Relaxed structures: Sc4IrAg3

In Sc4IrAg3, every Ir atom was replaced by Ru, Pt or Au. Each began in the structure of Sc4IrAg3, and the atoms and the lattice relaxed within its symmetry.

Sc4IrAg3 (P4/mmm), relaxed in PBEsol (our DFT code):
{"group": "P4/mmm", "cell": {"a": 3.286, "c": 13.737}, "sites": [["Ag", "1d", 0.5, 0.5, 0.5], ["Ag", "2h", 0.5, 0.5, 0.2434], ["Ir", "1c", 0.5, 0.5, 0], ["Sc", "2g", 0, 0, 0.1115], ["Sc", "2g", 0, 0, 0.3715]]}

Sc4IrAg3 (P4/mmm), relaxed in LDA (GPAW):
{"group": "P4/mmm", "cell": {"a": 3.245, "c": 13.579}, "sites": [["Ag", "1d", 0.5, 0.5, 0.5], ["Ag", "2h", 0.5, 0.5, 0.2437], ["Ir", "1c", 0.5, 0.5, 0], ["Sc", "2g", 0, 0, 0.1123], ["Sc", "2g", 0, 0, 0.3714]]}

Sc4IrAg3 (P4/mmm), relaxed in MS0 (VASP):
{"group": "P4/mmm", "cell": {"a": 3.316, "c": 13.828}, "sites": [["Ag", "1d", 0.5, 0.5, 0.5], ["Ag", "2h", 0.5, 0.5, 0.2438], ["Ir", "1c", 0.5, 0.5, 0], ["Sc", "2g", 0, 0, 0.1123], ["Sc", "2g", 0, 0, 0.3719]]}

Sc4IrAg3 (P4/mmm), relaxed in r2SCAN+SOC (our DFT code):
{"group": "P4/mmm", "cell": {"a": 3.31, "c": 13.895}, "sites": [["Ag", "1d", 0.5, 0.5, 0.5], ["Ag", "2h", 0.5, 0.5, 0.2435], ["Ir", "1c", 0.5, 0.5, 0], ["Sc", "2g", 0, 0, 0.1113], ["Sc", "2g", 0, 0, 0.3717]]}

Sc4IrAg3 (P4/mmm), relaxed in HSE06 (our DFT code):
{"group": "P4/mmm", "cell": {"a": 3.291, "c": 14.164}, "sites": [["Ag", "1d", 0.5, 0.5, 0.5], ["Ag", "2h", 0.5, 0.5, 0.2429], ["Ir", "1c", 0.5, 0.5, 0], ["Sc", "2g", 0, 0, 0.1114], ["Sc", "2g", 0, 0, 0.3705]]}

Sc4RuAg3 (P4/mmm), relaxed in MS0 (VASP):
{"group": "P4/mmm", "cell": {"a": 3.316, "c": 13.794}, "sites": [["Ag", "1d", 0.5, 0.5, 0.5], ["Ag", "2h", 0.5, 0.5, 0.2428], ["Ru", "1c", 0.5, 0.5, 0], ["Sc", "2g", 0, 0, 0.1106], ["Sc", "2g", 0, 0, 0.3719]]}

Sc4RuAg3 (P4/mmm), relaxed in r2SCAN+SOC (our DFT code):
{"group": "P4/mmm", "cell": {"a": 3.306, "c": 13.864}, "sites": [["Ag", "1d", 0.5, 0.5, 0.5], ["Ag", "2h", 0.5, 0.5, 0.2426], ["Ru", "1c", 0.5, 0.5, 0], ["Sc", "2g", 0, 0, 0.1091], ["Sc", "2g", 0, 0, 0.3715]]}

Sc4RuAg3 (P4/mmm), relaxed in HSE06 (our DFT code):
{"group": "P4/mmm", "cell": {"a": 3.306, "c": 14.014}, "sites": [["Ag", "1d", 0.5, 0.5, 0.5], ["Ag", "2h", 0.5, 0.5, 0.2414], ["Ru", "1c", 0.5, 0.5, 0], ["Sc", "2g", 0, 0, 0.1074], ["Sc", "2g", 0, 0, 0.3695]]}

Sc4RuAg3 (P4/mmm), relaxed in LDA (SIESTA):
{"group": "P4/mmm", "cell": {"a": 3.233, "c": 13.498}, "sites": [["Ag", "1d", 0.5, 0.5, 0.5], ["Ag", "2h", 0.5, 0.5, 0.2432], ["Ru", "1c", 0.5, 0.5, 0], ["Sc", "2g", 0, 0, 0.1106], ["Sc", "2g", 0, 0, 0.3716]]}

Sc4PtAg3 (P4/mmm), relaxed in r2SCAN (our DFT code):
{"group": "P4/mmm", "cell": {"a": 3.378, "c": 13.559}, "sites": [["Ag", "1d", 0.5, 0.5, 0.5], ["Ag", "2h", 0.5, 0.5, 0.2455], ["Pt", "1c", 0.5, 0.5, 0], ["Sc", "2g", 0, 0, 0.1148], ["Sc", "2g", 0, 0, 0.3719]]}

Sc4PtAg3 (P4/mmm), relaxed in PBEsol (our DFT code):
{"group": "P4/mmm", "cell": {"a": 3.351, "c": 13.412}, "sites": [["Ag", "1d", 0.5, 0.5, 0.5], ["Ag", "2h", 0.5, 0.5, 0.2455], ["Pt", "1c", 0.5, 0.5, 0], ["Sc", "2g", 0, 0, 0.1152], ["Sc", "2g", 0, 0, 0.3719]]}

Sc4PtAg3 (P4/mmm), relaxed in MS0 (VASP):
{"group": "P4/mmm", "cell": {"a": 3.372, "c": 13.579}, "sites": [["Ag", "1d", 0.5, 0.5, 0.5], ["Ag", "2h", 0.5, 0.5, 0.2454], ["Pt", "1c", 0.5, 0.5, 0], ["Sc", "2g", 0, 0, 0.1154], ["Sc", "2g", 0, 0, 0.3722]]}

Sc4PtAg3 (P4/mmm), relaxed in r2SCAN+SOC (our DFT code):
{"group": "P4/mmm", "cell": {"a": 3.376, "c": 13.555}, "sites": [["Ag", "1d", 0.5, 0.5, 0.5], ["Ag", "2h", 0.5, 0.5, 0.2454], ["Pt", "1c", 0.5, 0.5, 0], ["Sc", "2g", 0, 0, 0.1146], ["Sc", "2g", 0, 0, 0.3719]]}

Sc4PtAg3 (P4/mmm), relaxed in HSE06 (our DFT code):
{"group": "P4/mmm", "cell": {"a": 3.363, "c": 13.848}, "sites": [["Ag", "1d", 0.5, 0.5, 0.5], ["Ag", "2h", 0.5, 0.5, 0.2446], ["Pt", "1c", 0.5, 0.5, 0], ["Sc", "2g", 0, 0, 0.1132], ["Sc", "2g", 0, 0, 0.3718]]}

Sc4PtAg3 (P4/mmm), relaxed in LDA (SIESTA):
{"group": "P4/mmm", "cell": {"a": 3.304, "c": 13.178}, "sites": [["Ag", "1d", 0.5, 0.5, 0.5], ["Ag", "2h", 0.5, 0.5, 0.2459], ["Pt", "1c", 0.5, 0.5, 0], ["Sc", "2g", 0, 0, 0.1163], ["Sc", "2g", 0, 0, 0.3722]]}

Sc4AuAg3 (P4/mmm), relaxed in PBEsol (our DFT code):
{"group": "P4/mmm", "cell": {"a": 3.379, "c": 13.471}, "sites": [["Ag", "1d", 0.5, 0.5, 0.5], ["Ag", "2h", 0.5, 0.5, 0.2494], ["Au", "1c", 0.5, 0.5, 0], ["Sc", "2g", 0, 0, 0.1222], ["Sc", "2g", 0, 0, 0.3742]]}

Sc4AuAg3 (P4/mmm), relaxed in LDA (GPAW):
{"group": "P4/mmm", "cell": {"a": 3.339, "c": 13.305}, "sites": [["Ag", "1d", 0.5, 0.5, 0.5], ["Ag", "2h", 0.5, 0.5, 0.2499], ["Au", "1c", 0.5, 0.5, 0], ["Sc", "2g", 0, 0, 0.1227], ["Sc", "2g", 0, 0, 0.3744]]}

Sc4AuAg3 (P4/mmm), relaxed in MS0 (VASP):
{"group": "P4/mmm", "cell": {"a": 3.407, "c": 13.594}, "sites": [["Ag", "1d", 0.5, 0.5, 0.5], ["Ag", "2h", 0.5, 0.5, 0.2485], ["Au", "1c", 0.5, 0.5, 0], ["Sc", "2g", 0, 0, 0.1214], ["Sc", "2g", 0, 0, 0.374]]}

Sc4AuAg3 (P4/mmm), relaxed in r2SCAN+SOC (our DFT code):
{"group": "P4/mmm", "cell": {"a": 3.408, "c": 13.589}, "sites": [["Ag", "1d", 0.5, 0.5, 0.5], ["Ag", "2h", 0.5, 0.5, 0.2491], ["Au", "1c", 0.5, 0.5, 0], ["Sc", "2g", 0, 0, 0.1213], ["Sc", "2g", 0, 0, 0.3739]]}

Sc4AuAg3 (P4/mmm), relaxed in HSE06 (our DFT code):
{"group": "P4/mmm", "cell": {"a": 3.423, "c": 13.691}, "sites": [["Ag", "1d", 0.5, 0.5, 0.5], ["Ag", "2h", 0.5, 0.5, 0.2488], ["Au", "1c", 0.5, 0.5, 0], ["Sc", "2g", 0, 0, 0.1213], ["Sc", "2g", 0, 0, 0.374]]}
